Relaxed structures: NiO

In NiO, one O atom in 14 was replaced by N, F or Cl. All runs used one cell of 28 atoms, in which the atoms and the lattice relaxed.

F substituting for O in NiO (R-3m), 1 in 14, spin-polarized, relaxed in PBEsol (VASP):
{"group": "R-3", "cell": {"a": 7.764, "c": 14.253}, "sites": [["F", "3b", 0, 0, 0.5], ["Ni", "6c", 0, 0, 0.2502], ["Ni", "18f", 0.046, 0.8092, 0.9165], ["Ni", "18f", 0.0515, 0.8018, 0.4135], ["O", "3a", 0, 0, 0], ["O", "18f", 0.0475, 0.8077, 0.1671], ["O", "18f", 0.0526, 0.8164, 0.6641]]}
